Relaxed structures: Sn2SeS3

Sheets with different numbers of (0001) layers were taken from layered Sn2SeS3, stacked as in the bulk. Each sheet stands free in vacuum, and its atoms and in-plane lattice relaxed.

A sheet of Sn2SeS3 (P-3m1), 1 layer, relaxed in PBE+D3(BJ):
12
Lattice="7.4103 0 0 -3.7052 6.4175 0 0 0 16.2703" pbc="T T F"
Se 1.853 5.348 6.489
S 0.004 2.137 6.668
S 3.701 2.137 6.668
S -1.853 5.353 6.668
Sn 0 0 8.135
Sn 3.705 0 8.135
Sn -1.853 3.209 8.135
Sn 1.853 3.209 8.135
S 5.558 1.065 9.602
S 0.004 4.281 9.602
S 3.701 4.281 9.602
Se 1.853 1.07 9.781

A sheet of Sn2SeS3 (P-3m1), 2 layers, relaxed in PBE+D3(BJ):
24
Lattice="7.4184 0 0 -3.7092 6.4245 0 0 0 22.1447" pbc="T T F"
Se 1.855 5.354 6.489
S 0.005 2.138 6.659
S 3.704 2.138 6.659
S -1.855 5.36 6.659
Sn 0.001 0.001 8.13
Sn 3.708 0.001 8.13
Sn -1.855 3.212 8.12
Sn 1.855 3.211 8.13
S 5.564 1.073 9.592
S -0.002 4.282 9.592
S 3.711 4.282 9.592
Se 1.855 1.071 9.769
Se 1.855 5.354 12.376
S -0.002 2.142 12.553
S 3.711 2.142 12.553
S -1.855 5.352 12.553
Sn 3.71 -0.001 14.015
Sn 7.417 -0.001 14.015
Sn -1.855 3.212 14.025
Sn 1.855 3.213 14.015
S 5.564 1.064 15.485
S 0.005 4.286 15.485
S 3.704 4.286 15.485
Se 1.855 1.071 15.656

A sheet of Sn2SeS3 (P-3m1), 3 layers, relaxed in PBE+D3(BJ):
36
Lattice="7.4187 0 0 -3.7094 6.4248 0 0 0 28.0191" pbc="T T F"
Se 1.855 5.354 6.462
S 0.006 2.138 6.633
S 3.704 2.138 6.633
S -1.855 5.361 6.633
Sn 0.001 0.001 8.103
Sn 3.708 0.001 8.103
Sn -1.855 3.212 8.093
Sn 1.855 3.211 8.103
S 5.564 1.072 9.566
S -0.001 4.282 9.566
S 3.711 4.282 9.566
Se 1.855 1.071 9.743
Se 1.855 5.354 12.373
S 0 2.142 12.543
S 3.709 2.142 12.543
S -1.855 5.354 12.543
Sn 0 0 14.01
Sn 3.709 0 14.01
Sn -1.855 3.212 14.01
Sn 1.855 3.212 14.01
S 5.564 1.071 15.476
S 0 4.283 15.476
S 3.709 4.283 15.476
Se 1.855 1.071 15.646
Se 1.855 5.354 18.276
S -0.001 2.142 18.453
S 3.711 2.142 18.453
S -1.855 5.353 18.453
Sn 3.71 -0.001 19.916
Sn 7.418 -0.001 19.916
Sn -1.855 3.212 19.926
Sn 1.855 3.214 19.916
S 5.564 1.064 21.386
S 0.006 4.287 21.386
S 3.704 4.287 21.386
Se 1.855 1.071 21.557
